Computed properties of InGa5P3As3 (Cm)

This crystal was derived from In2PAs (Cm; itself made from InP by substitution) by replacing 83.3% of the In by Ga in an ordered pattern.

Method
VASP relaxed the cell in PBEsol, with PBE PAW potentials (P, Ga_d, As, In_d), a 450 eV cutoff, Gaussian smearing of 0.02 eV. That geometry also served for the hybrid HSE06@PBE (GPAW). A copy was also relaxed with the machine-learned potential PET-OMAD-S.

Computing times, on virtual CPUs of a shared server
Method | k-points | One run
PBEsol (VASP) | 6×6×3 | not given
SCAN (VASP) | 6×6×3 | not given
HSE06@PBE (GPAW) | 3×3×2 | 2.4 min on 2 CPUs
PET-OMAD-S | n/a | under 1 s on 1 CPU
One run is the wall time to compute the 12-atom cell from scratch, at fixed geometry with those k-points, plus any analysis of its bands, orbitals and charges, which differs between methods.

The formation energy's elemental references include orthorhombic P.

Structure
The crystal is monoclinic (Cm). Its primitive cell in extended XYZ format, in Å:
12
Lattice="0 -3.9652 0 -7.3674 1.9826 0.0224 2.5806 0 -9.1265" pbc="T T T"
P -4.481 -1.983 -6.556
P -0.508 -1.983 -6.225
P -4.577 0 -0.134
As -2.838 0 -3.707
As -6.26 -1.983 -3.135
As -1.34 -1.983 -0.689
Ga -4.973 0 -2.482
Ga -1.074 0 -2.055
Ga 0.718 0 -5.597
Ga -2.635 -1.983 -5.104
Ga -0.864 -1.983 -8.586
In -4.218 0 -8.061

Properties
Property | PBEsol | HSE06@PBE | PET-OMAD-S
Band gap (eV) | 0.64 | 1.47 | n/a
Formation energy (eV/atom) | −0.302 | n/a | −0.308
Volume per atom (Å³) | 22.20 | n/a | 22.25
Bulk modulus (GPa) | n/a | n/a | 68

In PBEsol the gap is direct; the valence edge is mainly As p and P p; the conduction edge is mainly Ga s and P s. Local-orbital PBE in the program CP2K has no result, as it failed a test of convergence.

Stability
At 0 K, PET-OMAD-S finds no imaginary vibration in a supercell of 24 atoms. Its PBEsol energy of mixing from In2PAs and Ga2PAs in the Cm structure is +14 meV/atom.